Relaxed structures: BaSiSe3

In BaSiSe3, one Si atom in 8 was replaced by Al, Ga or In. All runs used one cell of 40 atoms, in which the atoms and the lattice relaxed.

BaSiSe3 (C2/m), relaxed in r2SCAN:
{"group": "C2/m", "cell": {"a": 11.442, "b": 9.455, "c": 5.402, "beta": 93.29}, "sites": [["Ba", "4i", 0.1815, 0, 0.7551], ["Se", "4i", 0.105, 0.5, 0.7825], ["Se", "8j", 0.1241, 0.2082, 0.2383], ["Si", "4g", 0, 0.3362, 0]]}

Al substituting for Si in BaSiSe3 (C2/m), 1 in 8, relaxed in r2SCAN:
40
Lattice="0.5771 0 -10.6335 0.2885 -9.5681 -5.3167 -11.4025 0 -0.3292" pbc="T T T"
Se -6.164 -9.494 -14.959
Se -9.201 -7.554 -14.996
Ba -8.64 -9.549 -12.251
Se -6.462 -2.853 -12.205
Se -6.468 -6.793 -12.074
Se -9.542 -4.805 -12.1
Ba -3.003 -4.747 -12.031
Se -0.754 -7.579 -11.935
Si -5.124 -8.011 -10.798
Al -5.124 -1.573 -10.798
Si 0.577 -6.368 -10.633
Si 0.577 -3.241 -10.633
Se -9.495 -7.579 -9.661
Se -9.475 -2.024 -9.68
Ba -7.245 -4.747 -9.565
Se -3.781 -6.793 -9.522
Se -0.706 -4.805 -9.496
Se -3.787 -2.853 -9.391
Ba -1.685 -0.008 -9.37
Ba -1.608 -9.549 -9.345
Se -6.701 -6.755 -6.814
Se -9.834 -4.774 -6.794
Ba -3.24 -4.812 -6.756
Se -6.763 -2.772 -6.766
Se -4.084 -9.494 -6.637
Se -1.047 -7.554 -6.601
Se -1.039 -1.999 -6.614
Se -4.139 -0.005 -6.63
Si -5.413 -8.009 -5.481
Si -5.413 -1.564 -5.481
Si 0.289 -6.335 -5.317
Si 0.289 -3.216 -5.317
Se -9.786 -1.999 -4.349
Se -6.687 -0.005 -4.333
Ba -7.585 -4.812 -4.206
Se -0.992 -4.774 -4.169
Se -4.063 -2.772 -4.196
Se -4.125 -6.755 -4.148
Ba -9.14 -0.008 -1.592
Se -1.35 -2.024 -1.283

Al substituting for Si in BaSiSe3 (C2/m), 1 in 8, relaxed in PBEsol:
40
Lattice="0.532 0 -10.5454 0.266 -9.4661 -5.2727 -10.998 0 -0.3528" pbc="T T T"
Se -8.874 -7.501 -14.876
Se -6.027 -9.4 -14.822
Ba -8.412 -9.438 -12.16
Se -6.284 -2.844 -12.157
Se -6.299 -6.691 -12.015
Se -9.154 -4.752 -12.02
Se -0.773 -7.52 -11.878
Ba -2.987 -4.689 -11.947
Si -4.967 -7.915 -10.722
Al -4.967 -1.57 -10.722
Si 0.532 -6.305 -10.545
Si 0.532 -3.196 -10.545
Se -9.161 -7.52 -9.566
Se -9.137 -1.977 -9.585
Ba -6.947 -4.689 -9.496
Se -3.635 -6.691 -9.429
Se -0.779 -4.752 -9.424
Ba -1.522 -9.438 -9.284
Se -3.65 -2.844 -9.287
Ba -1.601 -0.02 -9.305
Se -6.517 -6.672 -6.798
Se -9.451 -4.72 -6.786
Ba -3.171 -4.767 -6.696
Se -6.578 -2.764 -6.747
Se -3.907 -9.4 -6.621
Se -1.06 -7.501 -6.568
Se -1.053 -1.951 -6.584
Se -3.948 -0.003 -6.6
Si -5.233 -7.919 -5.449
Si -5.233 -1.555 -5.449
Si 0.266 -6.275 -5.273
Si 0.266 -3.17 -5.273
Se -9.413 -1.951 -4.314
Se -6.517 -0.003 -4.298
Ba -7.295 -4.767 -4.203
Se -3.888 -2.764 -4.151
Se -3.949 -6.672 -4.1
Se -1.015 -4.72 -4.112
Ba -8.865 -0.02 -1.594
Se -1.329 -1.977 -1.313

Ga substituting for Si in BaSiSe3 (C2/m), 1 in 8, relaxed in r2SCAN:
40
Lattice="0.5844 0 -10.6637 0.2922 -9.5673 -5.3318 -11.3661 0 -0.3199" pbc="T T T"
Se -6.134 -9.481 -14.997
Se -9.152 -7.555 -15.029
Ba -8.613 -9.547 -12.275
Se -6.481 -2.863 -12.231
Se -6.437 -6.795 -12.107
Se -9.502 -4.804 -12.125
Ba -2.982 -4.755 -12.059
Se -0.738 -7.58 -11.971
Si -5.099 -8.01 -10.824
Ga -5.099 -1.601 -10.824
Si 0.584 -6.367 -10.664
Si 0.584 -3.238 -10.664
Se -9.459 -7.58 -9.676
Se -9.435 -2.02 -9.696
Ba -7.215 -4.755 -9.589
Se -3.76 -6.795 -9.54
Se -0.696 -4.804 -9.522
Ba -1.584 -9.547 -9.372
Se -3.716 -2.863 -9.416
Ba -1.673 -0.006 -9.395
Se -6.671 -6.742 -6.832
Se -9.795 -4.774 -6.801
Ba -3.242 -4.815 -6.759
Se -6.727 -2.772 -6.792
Se -4.063 -9.481 -6.65
Se -1.045 -7.555 -6.618
Se -1.037 -1.999 -6.629
Se -4.114 -0.005 -6.639
Si -5.391 -7.993 -5.492
Si -5.391 -1.563 -5.492
Si 0.292 -6.337 -5.332
Si 0.292 -3.215 -5.332
Se -9.745 -1.999 -4.355
Se -6.668 -0.005 -4.345
Se -4.11 -6.742 -4.152
Ba -7.539 -4.815 -4.225
Se -0.987 -4.774 -4.183
Se -4.055 -2.772 -4.192
Ba -9.109 -0.006 -1.588
Se -1.347 -2.02 -1.287

Ga substituting for Si in BaSiSe3 (C2/m), 1 in 8, relaxed in PBEsol:
40
Lattice="0.5369 0 -10.5609 0.2684 -9.4674 -5.2804 -10.9797 0 -0.3463" pbc="T T T"
Se -8.847 -7.501 -14.889
Se -6.012 -9.388 -14.844
Ba -8.397 -9.447 -12.169
Se -6.316 -2.85 -12.163
Se -6.283 -6.697 -12.03
Se -9.139 -4.753 -12.036
Ba -2.966 -4.691 -11.956
Se -0.767 -7.523 -11.893
Si -4.953 -7.919 -10.734
Ga -4.953 -1.591 -10.734
Si 0.537 -6.307 -10.561
Si 0.537 -3.195 -10.561
Se -9.139 -7.523 -9.575
Se -9.116 -1.973 -9.594
Ba -6.939 -4.691 -9.512
Se -3.623 -6.697 -9.438
Se -0.767 -4.753 -9.432
Ba -1.509 -9.447 -9.299
Se -3.59 -2.85 -9.305
Ba -1.596 -0.018 -9.318
Se -6.499 -6.66 -6.808
Se -9.429 -4.722 -6.786
Se -6.552 -2.766 -6.764
Ba -3.178 -4.765 -6.694
Se -3.894 -9.388 -6.624
Se -1.059 -7.501 -6.579
Se -1.05 -1.955 -6.594
Se -3.936 -0.005 -6.604
Si -5.221 -7.906 -5.454
Si -5.221 -1.555 -5.454
Si 0.268 -6.276 -5.28
Si 0.268 -3.172 -5.28
Se -9.393 -1.955 -4.313
Se -6.507 -0.005 -4.303
Ba -7.264 -4.765 -4.214
Se -3.944 -6.66 -4.1
Se -1.014 -4.722 -4.121
Se -3.891 -2.766 -4.143
Ba -8.847 -0.018 -1.589
Se -1.327 -1.973 -1.313

In substituting for Si in BaSiSe3 (C2/m), 1 in 8, relaxed in r2SCAN:
40
Lattice="0.5999 0 -10.5779 0.2999 -9.6063 -5.289 -11.59 0 -0.3227" pbc="T T T"
Se -6.29 -9.4 -14.862
Se -9.348 -7.567 -14.907
Ba -1.38 -9.586 -14.61
Ba -8.699 -9.594 -12.176
Se -6.82 -2.919 -12.174
Se -9.738 -4.844 -12.062
Se -6.575 -6.828 -11.982
Ba -2.881 -4.828 -11.969
Se -0.755 -7.623 -11.858
Si -5.195 -8.042 -10.739
In -5.195 -1.666 -10.739
Si 0.6 -6.411 -10.578
Si 0.6 -3.263 -10.578
Se -9.635 -7.623 -9.621
Se -9.64 -2.035 -9.622
Se -3.815 -6.828 -9.496
Ba -7.509 -4.828 -9.509
Se -0.653 -4.844 -9.416
Ba -1.691 -9.594 -9.302
Se -3.571 -2.919 -9.305
Ba -9.01 -9.586 -6.869
Se -6.774 -6.747 -6.81
Se -6.838 -2.776 -6.755
Ba -3.287 -4.864 -6.684
Se -10.004 -4.783 -6.749
Se -4.1 -9.4 -6.617
Se -1.042 -7.567 -6.571
Se -1.061 -2.015 -6.567
Se -4.229 -0.01 -6.608
Si -5.495 -7.98 -5.45
Si -5.495 -1.576 -5.45
Si 0.3 -6.35 -5.289
Si 0.3 -3.213 -5.289
Se -9.929 -2.015 -4.334
Se -6.761 -0.01 -4.292
Ba -7.703 -4.864 -4.217
Se -0.986 -4.783 -4.152
Se -4.216 -6.747 -4.09
Se -4.152 -2.776 -4.145
Se -1.35 -2.035 -1.279

In substituting for Si in BaSiSe3 (C2/m), 1 in 8, relaxed in PBEsol:
40
Lattice="0.5387 0 -10.4821 0.2693 -9.5075 -5.2411 -11.1687 0 -0.363" pbc="T T T"
Se -9.04 -7.511 -14.781
Se -6.167 -9.314 -14.721
Ba -1.334 -9.49 -14.495
Ba -8.481 -9.501 -12.089
Se -6.661 -2.884 -12.125
Se -9.362 -4.795 -12.003
Se -6.405 -6.732 -11.934
Ba -2.876 -4.772 -11.869
Se -0.804 -7.563 -11.785
Si -5.046 -7.951 -10.664
In -5.046 -1.656 -10.664
Si 0.539 -6.354 -10.482
Si 0.539 -3.221 -10.482
Se -9.287 -7.563 -9.542
Ba -7.215 -4.772 -9.458
Se -9.298 -1.991 -9.54
Se -3.686 -6.732 -9.393
Se -0.729 -4.795 -9.324
Ba -1.61 -9.501 -9.238
Se -3.43 -2.884 -9.202
Ba -8.757 -9.49 -6.832
Se -6.595 -6.676 -6.794
Se -9.605 -4.729 -6.747
Se -6.639 -2.774 -6.749
Se -3.925 -9.314 -6.606
Ba -3.231 -4.809 -6.63
Se -4.038 -0.009 -6.58
Se -1.052 -7.511 -6.546
Se -1.083 -1.98 -6.544
Si -5.315 -7.902 -5.423
Si -5.315 -1.567 -5.423
Si 0.269 -6.285 -5.241
Si 0.269 -3.169 -5.241
Se -9.547 -1.98 -4.302
Se -6.592 -0.009 -4.265
Ba -7.399 -4.809 -4.216
Se -4.035 -6.676 -4.051
Se -1.025 -4.729 -4.098
Se -3.991 -2.774 -4.096
Se -1.332 -1.991 -1.305
